Relaxed structures: AuCuGa2O4

In AuCuGa2O4 at 4 GPa, every Ga atom was replaced by Al, Sc or In. Each began in the structure of AuCuGa2O4, and the atoms and the lattice relaxed at 4 GPa within its symmetry.

AuCuGa2O4 (P-6m2), at 4 GPa, relaxed in AM05 (VASP):
{"group": "P-6m2", "cell": {"a": 2.961, "c": 11.814}, "sites": [["Au", "1d", "1/3", "2/3", 0.5], ["Cu", "1a", 0, 0, 0], ["Ga", "2i", "2/3", "1/3", 0.2407], ["O", "2g", 0, 0, 0.1553], ["O", "2h", "1/3", "2/3", 0.3251]]}

AuCuGa2O4 (P-6m2), at 4 GPa, relaxed in PBEsol+D3(BJ) (SIESTA):
{"group": "P-6m2", "cell": {"a": 2.94, "c": 11.846}, "sites": [["Au", "1d", "1/3", "2/3", 0.5], ["Cu", "1a", 0, 0, 0], ["Ga", "2i", "2/3", "1/3", 0.2403], ["O", "2g", 0, 0, 0.1544], ["O", "2h", "1/3", "2/3", 0.3252]]}

AuCuAl2O4 (P-6m2), at 4 GPa, relaxed in HSE06 (our DFT code):
{"group": "P-6m2", "cell": {"a": 2.86, "c": 11.671}, "sites": [["Al", "2i", "2/3", "1/3", 0.2402], ["Au", "1d", "1/3", "2/3", 0.5], ["Cu", "1a", 0, 0, 0], ["O", "2g", 0, 0, 0.1584], ["O", "2h", "1/3", "2/3", 0.3211]]}

AuCuAl2O4 (P-6m2), at 4 GPa, relaxed in PBEsol (our DFT code):
{"group": "P-6m2", "cell": {"a": 2.851, "c": 11.681}, "sites": [["Al", "2i", "2/3", "1/3", 0.2396], ["Au", "1d", "1/3", "2/3", 0.5], ["Cu", "1a", 0, 0, 0], ["O", "2g", 0, 0, 0.1574], ["O", "2h", "1/3", "2/3", 0.3209]]}

AuCuAl2O4 (P-6m2), at 4 GPa, relaxed in r2SCAN (our DFT code):
{"group": "P-6m2", "cell": {"a": 2.852, "c": 11.716}, "sites": [["Al", "2i", "2/3", "1/3", 0.2394], ["Au", "1d", "1/3", "2/3", 0.5], ["Cu", "1a", 0, 0, 0], ["O", "2g", 0, 0, 0.1578], ["O", "2h", "1/3", "2/3", 0.3202]]}

AuCuAl2O4 (P-6m2), at 4 GPa, relaxed in AM05 (VASP):
{"group": "P-6m2", "cell": {"a": 2.854, "c": 11.687}, "sites": [["Al", "2i", "2/3", "1/3", 0.2399], ["Au", "1d", "1/3", "2/3", 0.5], ["Cu", "1a", 0, 0, 0], ["O", "2g", 0, 0, 0.1578], ["O", "2h", "1/3", "2/3", 0.3212]]}

AuCuSc2O4 (P-6m2), at 4 GPa, relaxed in HSE06 (our DFT code):
{"group": "P-6m2", "cell": {"a": 3.198, "c": 11.695}, "sites": [["Au", "1d", "1/3", "2/3", 0.5], ["Cu", "1a", 0, 0, 0], ["O", "2g", 0, 0, 0.1555], ["O", "2h", "1/3", "2/3", 0.3267], ["Sc", "2i", "2/3", "1/3", 0.2417]]}

AuCuSc2O4 (P-6m2), at 4 GPa, relaxed in PBEsol (our DFT code):
{"group": "P-6m2", "cell": {"a": 3.171, "c": 11.659}, "sites": [["Au", "1d", "1/3", "2/3", 0.5], ["Cu", "1a", 0, 0, 0], ["O", "2g", 0, 0, 0.1544], ["O", "2h", "1/3", "2/3", 0.3268], ["Sc", "2i", "2/3", "1/3", 0.2411]]}

AuCuSc2O4 (P-6m2), at 4 GPa, relaxed in r2SCAN (our DFT code):
{"group": "P-6m2", "cell": {"a": 3.189, "c": 11.726}, "sites": [["Au", "1d", "1/3", "2/3", 0.5], ["Cu", "1a", 0, 0, 0], ["O", "2g", 0, 0, 0.1543], ["O", "2h", "1/3", "2/3", 0.3265], ["Sc", "2i", "2/3", "1/3", 0.2409]]}

AuCuSc2O4 (P-6m2), at 4 GPa, relaxed in AM05 (VASP):
{"group": "P-6m2", "cell": {"a": 3.183, "c": 11.677}, "sites": [["Au", "1d", "1/3", "2/3", 0.5], ["Cu", "1a", 0, 0, 0], ["O", "2g", 0, 0, 0.1547], ["O", "2h", "1/3", "2/3", 0.3272], ["Sc", "2i", "2/3", "1/3", 0.2415]]}

AuCuIn2O4 (P-6m2), at 4 GPa, relaxed in HSE06 (our DFT code):
{"group": "P-6m2", "cell": {"a": 3.276, "c": 11.9}, "sites": [["Au", "1d", "1/3", "2/3", 0.5], ["Cu", "1a", 0, 0, 0], ["In", "2i", "2/3", "1/3", 0.2419], ["O", "2g", 0, 0, 0.1533], ["O", "2h", "1/3", "2/3", 0.3293]]}

AuCuIn2O4 (P-6m2), at 4 GPa, relaxed in PBEsol (our DFT code):
{"group": "P-6m2", "cell": {"a": 3.264, "c": 11.894}, "sites": [["Au", "1d", "1/3", "2/3", 0.5], ["Cu", "1a", 0, 0, 0], ["In", "2i", "2/3", "1/3", 0.2415], ["O", "2g", 0, 0, 0.152], ["O", "2h", "1/3", "2/3", 0.3298]]}

AuCuIn2O4 (P-6m2), at 4 GPa, relaxed in AM05 (VASP):
{"group": "P-6m2", "cell": {"a": 3.273, "c": 11.907}, "sites": [["Au", "1d", "1/3", "2/3", 0.5], ["Cu", "1a", 0, 0, 0], ["In", "2i", "2/3", "1/3", 0.2418], ["O", "2g", 0, 0, 0.1523], ["O", "2h", "1/3", "2/3", 0.3301]]}

AuCuIn2O4 (P-6m2), at 4 GPa, relaxed in PBEsol+D3(BJ) (SIESTA):
{"group": "P-6m2", "cell": {"a": 3.247, "c": 11.972}, "sites": [["Au", "1d", "1/3", "2/3", 0.5], ["Cu", "1a", 0, 0, 0], ["In", "2i", "2/3", "1/3", 0.2413], ["O", "2g", 0, 0, 0.1513], ["O", "2h", "1/3", "2/3", 0.3302]]}
